Relaxed structures: AlInCO

Films of AlInCO with (11-20) faces were cut to different thicknesses. Each has the bulk's composition, and bare surfaces. Indices refer to the conventional cell of the ordered crystal (P3m1). The in-plane lattice was held at the bulk's, and all atoms relaxed.

The (11-20) surface of AlInCO (P3m1), 3.5 Å film, relaxed in PBEsol:
8
Lattice="5.4162 0 0 0 6.0146 0 0 0 14.7367" pbc="T T F"
C 0.774 3.258 6.093
Al 2.532 3.258 6.832
In 0.096 1.754 7.368
O 3.314 1.754 7.368
In 0.096 4.762 7.369
O 3.314 4.762 7.368
Al 2.532 0.251 7.904
C 0.774 0.251 8.643

The (11-20) surface of AlInCO (P3m1), 5.2 Å film, relaxed in PBEsol:
12
Lattice="5.4162 0 0 0 6.0146 0 0 0 16.4734" pbc="T T F"
C 0.747 2.919 6.226
In 0.107 4.916 6.549
Al 2.553 3.222 6.799
O 3.295 4.859 6.89
C 0.728 0.095 8.237
In 0.155 2.143 8.237
O 3.191 2.101 8.237
Al 2.671 5.931 8.237
O 3.295 4.859 9.583
Al 2.553 3.222 9.675
In 0.107 4.916 9.925
C 0.747 2.919 10.247

The (11-20) surface of AlInCO (P3m1), 6.9 Å film, relaxed in PBEsol:
16
Lattice="5.4162 0 0 0 6.0146 0 0 0 18.2102" pbc="T T F"
C 0.788 2.934 6.17
In 0.151 4.899 6.597
Al 2.537 3.21 6.897
O 3.342 4.78 7.182
In 0.11 2.112 8.095
C 0.703 0.088 8.244
O 3.163 2.049 8.242
Al 2.638 5.99 8.313
Al 2.638 2.983 9.897
C 0.703 3.095 9.967
O 3.163 5.056 9.968
In 0.11 5.12 10.115
O 3.342 1.773 11.028
Al 2.537 0.202 11.314
In 0.151 1.892 11.613
C 0.788 5.941 12.04

The (11-20) surface of AlInCO (P3m1), 8.7 Å film, relaxed in PBEsol:
20
Lattice="5.4162 0 0 0 6.0146 0 0 0 19.9469" pbc="T T F"
C 0.813 2.894 6.118
In 0.125 4.843 6.504
Al 2.493 3.241 6.967
O 3.374 4.747 7.286
In 0.091 2.08 8.039
C 0.704 0.054 8.104
O 3.169 1.96 8.119
Al 2.642 0.084 8.181
O 3.022 0.278 9.973
Al 2.537 2.085 9.973
C 0.795 2.923 9.973
In 0.402 5.03 9.973
C 0.704 0.054 11.843
Al 2.642 0.084 11.766
O 3.169 1.96 11.828
In 0.091 2.08 11.908
O 3.374 4.747 12.661
Al 2.493 3.241 12.98
In 0.125 4.843 13.443
C 0.813 2.894 13.829
